Relaxed structures: Sc2CO

Biaxial strain was applied to Sc2CO in the (0001) plane. Positive strain is tensile. Indices refer to the conventional cell of the ordered crystal (R-3m). On the cubic axes of the simpler crystal in which C and O aren't told apart, (0001) is of the type {111}. The atoms and the rest of the lattice relaxed, so that the only stress is the imposed one.

Sc2CO (R-3m), -0.8% biaxial strain in the (0001) plane, relaxed in r2SCAN (VASP):
{"group": "R-3m", "cell": {"a": 3.217, "c": 15.941}, "sites": [["C", "3b", 0, 0, 0.5], ["O", "3a", 0, 0, 0], ["Sc", "6c", 0, 0, 0.2464]]}

Sc2CO (R-3m), -0.8% biaxial strain in the (0001) plane, relaxed in PBEsol (VASP):
{"group": "R-3m", "cell": {"a": 3.186, "c": 15.805}, "sites": [["C", "3b", 0, 0, 0.5], ["O", "3a", 0, 0, 0], ["Sc", "6c", 0, 0, 0.2471]]}

Sc2CO (R-3m), +0.8% biaxial strain in the (0001) plane, relaxed in r2SCAN (VASP):
{"group": "R-3m", "cell": {"a": 3.269, "c": 15.827}, "sites": [["C", "3b", 0, 0, 0.5], ["O", "3a", 0, 0, 0], ["Sc", "6c", 0, 0, 0.2464]]}

Sc2CO (R-3m), +0.8% biaxial strain in the (0001) plane, relaxed in PBEsol (VASP):
{"group": "R-3m", "cell": {"a": 3.237, "c": 15.681}, "sites": [["C", "3b", 0, 0, 0.5], ["O", "3a", 0, 0, 0], ["Sc", "6c", 0, 0, 0.247]]}

Sc2CO (R-3m), +1.6% biaxial strain in the (0001) plane, relaxed in r2SCAN (VASP):
{"group": "R-3m", "cell": {"a": 3.295, "c": 15.771}, "sites": [["C", "3b", 0, 0, 0.5], ["O", "3a", 0, 0, 0], ["Sc", "6c", 0, 0, 0.2464]]}

Sc2CO (R-3m), +1.6% biaxial strain in the (0001) plane, relaxed in PBEsol (VASP):
{"group": "R-3m", "cell": {"a": 3.263, "c": 15.62}, "sites": [["C", "3b", 0, 0, 0.5], ["O", "3a", 0, 0, 0], ["Sc", "6c", 0, 0, 0.247]]}

Sc2CO (R-3m), +1.6% biaxial strain in the (0001) plane, other dimensions held, relaxed in r2SCAN (VASP):
{"group": "R-3m", "cell": {"a": 3.295, "c": 15.883}, "sites": [["C", "3b", 0, 0, 0.5], ["O", "3a", 0, 0, 0], ["Sc", "6c", 0, 0, 0.2462]]}

Sc2CO (R-3m), +1.6% biaxial strain in the (0001) plane, other dimensions held, relaxed in PBEsol (VASP):
{"group": "R-3m", "cell": {"a": 3.263, "c": 15.742}, "sites": [["C", "3b", 0, 0, 0.5], ["O", "3a", 0, 0, 0], ["Sc", "6c", 0, 0, 0.2468]]}
